Relaxed structures: MoIr3

Biaxial strain was applied to MoIr3 in the (0001) plane. Positive strain is tensile. The atoms and the rest of the lattice relaxed, so that the only stress is the imposed one.

MoIr3 (P63/mmc), -0.75% biaxial strain in the (0001) plane, relaxed in r2SCAN (our DFT code):
{"group": "P6_3/mmc", "cell": {"a": 5.462, "c": 4.407}, "sites": [["Ir", "6h", 0.1663, 0.3326, 0.25], ["Mo", "2d", "1/3", "2/3", 0.75]]}

MoIr3 (P63/mmc), -0.75% biaxial strain in the (0001) plane, relaxed in PBEsol (our DFT code):
{"group": "P6_3/mmc", "cell": {"a": 5.439, "c": 4.39}, "sites": [["Ir", "6h", 0.1664, 0.3328, 0.25], ["Mo", "2d", "1/3", "2/3", 0.75]]}

MoIr3 (P63/mmc), -0.75% biaxial strain in the (0001) plane, relaxed in r2SCAN-L (VASP):
{"group": "P6_3/mmc", "cell": {"a": 5.499, "c": 4.437}, "sites": [["Ir", "6h", 0.1665, 0.333, 0.25], ["Mo", "2d", "1/3", "2/3", 0.75]]}

MoIr3 (P63/mmc), -0.75% biaxial strain in the (0001) plane, relaxed in HSE06 (our DFT code):
{"group": "P6_3/mmc", "cell": {"a": 5.43, "c": 4.381}, "sites": [["Ir", "6h", 0.1662, 0.3323, 0.25], ["Mo", "2d", "1/3", "2/3", 0.75]]}

MoIr3 (P63/mmc), +0.75% biaxial strain in the (0001) plane, relaxed in r2SCAN (our DFT code):
{"group": "P6_3/mmc", "cell": {"a": 5.545, "c": 4.366}, "sites": [["Ir", "6h", 0.1664, 0.3328, 0.25], ["Mo", "2d", "1/3", "2/3", 0.75]]}

MoIr3 (P63/mmc), +0.75% biaxial strain in the (0001) plane, relaxed in PBEsol (our DFT code):
{"group": "P6_3/mmc", "cell": {"a": 5.522, "c": 4.35}, "sites": [["Ir", "6h", 0.1665, 0.3329, 0.25], ["Mo", "2d", "1/3", "2/3", 0.75]]}

MoIr3 (P63/mmc), +0.75% biaxial strain in the (0001) plane, relaxed in r2SCAN-L (VASP):
{"group": "P6_3/mmc", "cell": {"a": 5.582, "c": 4.395}, "sites": [["Ir", "6h", 0.1666, 0.3333, 0.25], ["Mo", "2d", "1/3", "2/3", 0.75]]}

MoIr3 (P63/mmc), +0.75% biaxial strain in the (0001) plane, relaxed in HSE06 (our DFT code):
{"group": "P6_3/mmc", "cell": {"a": 5.512, "c": 4.345}, "sites": [["Ir", "6h", 0.1664, 0.3328, 0.25], ["Mo", "2d", "1/3", "2/3", 0.75]]}

MoIr3 (P63/mmc), +1.5% biaxial strain in the (0001) plane, relaxed in r2SCAN (our DFT code):
{"group": "P6_3/mmc", "cell": {"a": 5.586, "c": 4.346}, "sites": [["Ir", "6h", 0.1665, 0.333, 0.25], ["Mo", "2d", "1/3", "2/3", 0.75]]}

MoIr3 (P63/mmc), +1.5% biaxial strain in the (0001) plane, relaxed in PBEsol (our DFT code):
{"group": "P6_3/mmc", "cell": {"a": 5.563, "c": 4.33}, "sites": [["Ir", "6h", 0.1665, 0.3331, 0.25], ["Mo", "2d", "1/3", "2/3", 0.75]]}

MoIr3 (P63/mmc), +1.5% biaxial strain in the (0001) plane, relaxed in r2SCAN-L (VASP):
{"group": "P6_3/mmc", "cell": {"a": 5.623, "c": 4.374}, "sites": [["Ir", "6h", 0.1667, 0.3335, 0.25], ["Mo", "2d", "1/3", "2/3", 0.75]]}

MoIr3 (P63/mmc), +1.5% biaxial strain in the (0001) plane, relaxed in HISS (our DFT code):
{"group": "P6_3/mmc", "cell": {"a": 5.529, "c": 4.311}, "sites": [["Ir", "6h", 0.1664, 0.3329, 0.25], ["Mo", "2d", "1/3", "2/3", 0.75]]}

MoIr3 (P63/mmc), +1.5% biaxial strain in the (0001) plane, relaxed in HSE06 (our DFT code):
{"group": "P6_3/mmc", "cell": {"a": 5.553, "c": 4.326}, "sites": [["Ir", "6h", 0.1665, 0.333, 0.25], ["Mo", "2d", "1/3", "2/3", 0.75]]}

MoIr3 (P63/mmc), +1.5% biaxial strain in the (0001) plane, other dimensions held, relaxed in r2SCAN (our DFT code):
{"group": "P6_3/mmc", "cell": {"a": 5.586, "c": 4.387}, "sites": [["Ir", "6h", 0.1664, 0.3328, 0.25], ["Mo", "2d", "1/3", "2/3", 0.75]]}

MoIr3 (P63/mmc), +1.5% biaxial strain in the (0001) plane, other dimensions held, relaxed in PBEsol (our DFT code):
{"group": "P6_3/mmc", "cell": {"a": 5.563, "c": 4.37}, "sites": [["Ir", "6h", 0.1664, 0.3329, 0.25], ["Mo", "2d", "1/3", "2/3", 0.75]]}

MoIr3 (P63/mmc), +1.5% biaxial strain in the (0001) plane, other dimensions held, relaxed in r2SCAN-L (VASP):
{"group": "P6_3/mmc", "cell": {"a": 5.623, "c": 4.416}, "sites": [["Ir", "6h", 0.1667, 0.3333, 0.25], ["Mo", "2d", "1/3", "2/3", 0.75]]}

MoIr3 (P63/mmc), +1.5% biaxial strain in the (0001) plane, other dimensions held, relaxed in HSE06 (our DFT code):
{"group": "P6_3/mmc", "cell": {"a": 5.553, "c": 4.363}, "sites": [["Ir", "6h", 0.1664, 0.3328, 0.25], ["Mo", "2d", "1/3", "2/3", 0.75]]}
